Relaxed structures: Pt2CdZn

Films of Pt2CdZn with (110) faces were cut to different thicknesses. Each has the bulk's composition, and bare surfaces. The in-plane lattice was held at the bulk's, and all atoms relaxed.

Pt2CdZn (P4/mmm), relaxed in r2SCAN (VASP):
{"group": "P4/mmm", "cell": {"a": 2.924, "c": 7.314}, "sites": [["Cd", "1b", 0, 0, 0.5], ["Pt", "2h", 0.5, 0.5, 0.2241], ["Zn", "1a", 0, 0, 0]]}

Pt2CdZn (P4/mmm), relaxed in PBEsol (VASP):
{"group": "P4/mmm", "cell": {"a": 2.899, "c": 7.295}, "sites": [["Cd", "1b", 0, 0, 0.5], ["Pt", "2h", 0.5, 0.5, 0.2249], ["Zn", "1a", 0, 0, 0]]}

Pt2CdZn (P4/mmm), relaxed in LDA (SIESTA):
{"group": "P4/mmm", "cell": {"a": 2.882, "c": 7.179}, "sites": [["Cd", "1b", 0, 0, 0.5], ["Pt", "2h", 0.5, 0.5, 0.2253], ["Zn", "1a", 0, 0, 0]]}

The (110) surface of Pt2CdZn (P4/mmm), 4.1 Å film, relaxed in r2SCAN (VASP):
8
Lattice="7.3143 0 0 0 4.1346 0 0 0 15.0498" pbc="T T F"
Zn 0 2.067 6.324
Cd 3.657 2.067 6.31
Pt 1.634 0 6.662
Pt 5.681 0 6.662
Pt 1.634 2.067 8.388
Pt 5.681 2.067 8.388
Zn 0 0 8.726
Cd 3.657 0 8.739

The (110) surface of Pt2CdZn (P4/mmm), 4.1 Å film, relaxed in PBEsol (VASP):
8
Lattice="7.2946 0 0 0 4.0996 0 0 0 15.0498" pbc="T T F"
Zn 0 2.05 6.323
Cd 3.647 2.05 6.329
Pt 1.63 0 6.667
Pt 5.665 0 6.667
Pt 1.63 2.05 8.383
Pt 5.665 2.05 8.383
Zn 0 0 8.727
Cd 3.647 0 8.721

The (110) surface of Pt2CdZn (P4/mmm), 4.1 Å film, relaxed in LDA (SIESTA):
8
Lattice="7.1776 0 0 0 4.0756 0 0 0 15.0498" pbc="T T F"
Cd 3.589 2.038 6.33
Zn 0 2.038 6.351
Pt 1.617 0 6.669
Pt 5.561 0 6.669
Pt 1.617 2.038 8.381
Pt 5.561 2.038 8.381
Zn 0 0 8.698
Cd 3.589 0 8.72

The (110) surface of Pt2CdZn (P4/mmm), 6.1 Å film, relaxed in r2SCAN (VASP):
12
Lattice="7.3143 0 0 0 4.1346 0 0 0 17.0997" pbc="T T F"
Cd 3.657 2.067 6.283
Zn 0 2.067 6.415
Pt 1.629 0 6.629
Pt 5.686 0 6.629
Zn 0 0 8.55
Cd 3.657 0 8.55
Pt 1.691 2.067 8.55
Pt 5.623 2.067 8.55
Pt 1.629 0 10.471
Pt 5.686 0 10.471
Zn 0 2.067 10.685
Cd 3.657 2.067 10.817

The (110) surface of Pt2CdZn (P4/mmm), 6.1 Å film, relaxed in PBEsol (VASP):
12
Lattice="7.2946 0 0 0 4.0996 0 0 0 17.0997" pbc="T T F"
Cd 3.647 2.05 6.307
Zn 0 2.05 6.427
Pt 1.635 0 6.644
Pt 5.659 0 6.644
Zn 0 0 8.55
Cd 3.647 0 8.55
Pt 1.686 2.05 8.55
Pt 5.609 2.05 8.55
Pt 1.635 0 10.456
Pt 5.659 0 10.456
Zn 0 2.05 10.672
Cd 3.647 2.05 10.793

The (110) surface of Pt2CdZn (P4/mmm), 6.1 Å film, relaxed in LDA (SIESTA):
12
Lattice="7.1776 0 0 0 4.0756 0 0 0 17.0997" pbc="T T F"
Cd 3.589 2.038 6.323
Zn 0 2.038 6.456
Pt 1.617 0 6.652
Pt 5.56 0 6.652
Zn 0 0 8.55
Cd 3.589 0 8.55
Pt 1.661 2.038 8.55
Pt 5.516 2.038 8.55
Pt 1.617 0 10.447
Pt 5.56 0 10.447
Zn 0 2.038 10.644
Cd 3.589 2.038 10.776

The (110) surface of Pt2CdZn (P4/mmm), 8.2 Å film, relaxed in r2SCAN (VASP):
16
Lattice="7.3143 0 0 0 4.1346 0 0 0 19.1495" pbc="T T F"
Cd 3.657 2.067 6.244
Zn 0 2.067 6.386
Pt 1.598 0 6.622
Pt 5.716 0 6.622
Cd 3.657 0 8.508
Pt 1.68 2.067 8.53
Pt 5.634 2.067 8.53
Zn 0 0 8.629
Zn 0 2.067 10.52
Pt 1.68 0 10.62
Pt 5.634 0 10.62
Cd 3.657 2.067 10.642
Pt 1.598 2.067 12.527
Pt 5.716 2.067 12.527
Zn 0 0 12.763
Cd 3.657 0 12.905

The (110) surface of Pt2CdZn (P4/mmm), 8.2 Å film, relaxed in PBEsol (VASP):
16
Lattice="7.2946 0 0 0 4.0996 0 0 0 19.1495" pbc="T T F"
Cd 3.647 2.05 6.288
Zn 0 2.05 6.402
Pt 1.6 0 6.646
Pt 5.694 0 6.646
Cd 3.647 0 8.521
Pt 1.679 2.05 8.537
Pt 5.616 2.05 8.537
Zn 0 0 8.637
Zn 0 2.05 10.513
Pt 1.679 0 10.612
Pt 5.616 0 10.612
Cd 3.647 2.05 10.629
Pt 1.6 2.05 12.504
Pt 5.694 2.05 12.504
Zn 0 0 12.748
Cd 3.647 0 12.861

The (110) surface of Pt2CdZn (P4/mmm), 8.2 Å film, relaxed in LDA (SIESTA):
16
Lattice="7.1776 0 0 0 4.0756 0 0 0 19.1495" pbc="T T F"
Cd 3.589 2.038 6.317
Zn 0 2.038 6.459
Pt 1.596 0 6.661
Pt 5.582 0 6.661
Cd 3.589 0 8.535
Zn 0 0 8.62
Pt 1.649 2.038 8.554
Pt 5.529 2.038 8.554
Zn 0 2.038 10.529
Pt 1.649 0 10.596
Pt 5.529 0 10.596
Cd 3.589 2.038 10.614
Pt 1.596 2.038 12.488
Pt 5.582 2.038 12.488
Zn 0 0 12.691
Cd 3.589 0 12.833
